Relaxed structures: PbBeZn2Se4

In PbBeZn2Se4, every Se atom was replaced by S or Te. Each began in the structure of PbBeZn2Se4, and the atoms and the lattice relaxed within its symmetry.

PbBeZn2S4 (P3m1), unstable to distortion according to a learned potential, relaxed in HSE06 (VASP):
{"group": "P3m1", "cell": {"a": 3.774, "c": 13.772}, "sites": [["Be", "1a", 0, 0, 0.7237], ["Pb", "1c", "2/3", "1/3", 0.9954], ["S", "1a", 0, 0, 0.4547], ["S", "1a", 0, 0, 0.8801], ["S", "1c", "2/3", "1/3", 0.2224], ["S", "1c", "2/3", "1/3", 0.6855], ["Zn", "1a", 0, 0, 0.28], ["Zn", "1c", "2/3", "1/3", 0.5099]]}

PbBeZn2S4 (P3m1), unstable to distortion according to a learned potential, relaxed in PBEsol (GPAW):
{"group": "P3m1", "cell": {"a": 3.736, "c": 13.638}, "sites": [["Be", "1a", 0, 0, 0.7229], ["Pb", "1c", "2/3", "1/3", 0.9981], ["S", "1a", 0, 0, 0.4539], ["S", "1a", 0, 0, 0.8798], ["S", "1c", "2/3", "1/3", 0.2228], ["S", "1c", "2/3", "1/3", 0.6841], ["Zn", "1a", 0, 0, 0.2804], ["Zn", "1c", "2/3", "1/3", 0.5097]]}

PbBeZn2S4 (P3m1), unstable to distortion according to a learned potential, relaxed in r2SCAN (VASP):
{"group": "P3m1", "cell": {"a": 3.762, "c": 13.754}, "sites": [["Be", "1a", 0, 0, 0.7231], ["Pb", "1c", "2/3", "1/3", 0.9969], ["S", "1a", 0, 0, 0.4543], ["S", "1a", 0, 0, 0.8798], ["S", "1c", "2/3", "1/3", 0.2237], ["S", "1c", "2/3", "1/3", 0.6839], ["Zn", "1a", 0, 0, 0.2804], ["Zn", "1c", "2/3", "1/3", 0.5095]]}

PbBeZn2Te4 (P3m1), unstable to distortion according to a learned potential, relaxed in PBEsol (GPAW):
{"group": "P3m1", "cell": {"a": 4.216, "c": 15.406}, "sites": [["Be", "1a", 0, 0, 0.7255], ["Pb", "1c", "2/3", "1/3", 0.0001], ["Te", "1a", 0, 0, 0.4512], ["Te", "1a", 0, 0, 0.8861], ["Te", "1c", "2/3", "1/3", 0.2187], ["Te", "1c", "2/3", "1/3", 0.6827], ["Zn", "1a", 0, 0, 0.2784], ["Zn", "1c", "2/3", "1/3", 0.509]]}

PbBeZn2Te4 (P3m1), unstable to distortion according to a learned potential, relaxed in r2SCAN (VASP):
{"group": "P3m1", "cell": {"a": 4.26, "c": 15.594}, "sites": [["Be", "1a", 0, 0, 0.7256], ["Pb", "1c", "2/3", "1/3", 0.9992], ["Te", "1a", 0, 0, 0.4516], ["Te", "1a", 0, 0, 0.8863], ["Te", "1c", "2/3", "1/3", 0.2198], ["Te", "1c", "2/3", "1/3", 0.6823], ["Zn", "1a", 0, 0, 0.2787], ["Zn", "1c", "2/3", "1/3", 0.5083]]}

PbBeZn2S4 (P3m1), held on the lattice of PbBeZn2Se4, relaxed in HSE06 (VASP):
{"group": "P3m1", "cell": {"a": 3.961, "c": 14.474}, "sites": [["Be", "1a", 0, 0, 0.7211], ["Pb", "1c", "2/3", "1/3", 0.9821], ["S", "1a", 0, 0, 0.461], ["S", "1a", 0, 0, 0.8777], ["S", "1c", "2/3", "1/3", 0.234], ["S", "1c", "2/3", "1/3", 0.6859], ["Zn", "1a", 0, 0, 0.2829], ["Zn", "1c", "2/3", "1/3", 0.507]]}

PbBeZn2S4 (P3m1), held on the lattice of PbBeZn2Se4, relaxed in PBEsol (GPAW):
{"group": "P3m1", "cell": {"a": 3.921, "c": 14.33}, "sites": [["Be", "1a", 0, 0, 0.7203], ["Pb", "1c", "2/3", "1/3", 0.9848], ["S", "1a", 0, 0, 0.4599], ["S", "1a", 0, 0, 0.8771], ["S", "1c", "2/3", "1/3", 0.2343], ["S", "1c", "2/3", "1/3", 0.6839], ["Zn", "1a", 0, 0, 0.284], ["Zn", "1c", "2/3", "1/3", 0.5076]]}

PbBeZn2S4 (P3m1), held on the lattice of PbBeZn2Se4, relaxed in r2SCAN (VASP):
{"group": "P3m1", "cell": {"a": 3.948, "c": 14.457}, "sites": [["Be", "1a", 0, 0, 0.7204], ["Pb", "1c", "2/3", "1/3", 0.9838], ["S", "1a", 0, 0, 0.4604], ["S", "1a", 0, 0, 0.8774], ["S", "1c", "2/3", "1/3", 0.2356], ["S", "1c", "2/3", "1/3", 0.6842], ["Zn", "1a", 0, 0, 0.2835], ["Zn", "1c", "2/3", "1/3", 0.5063]]}
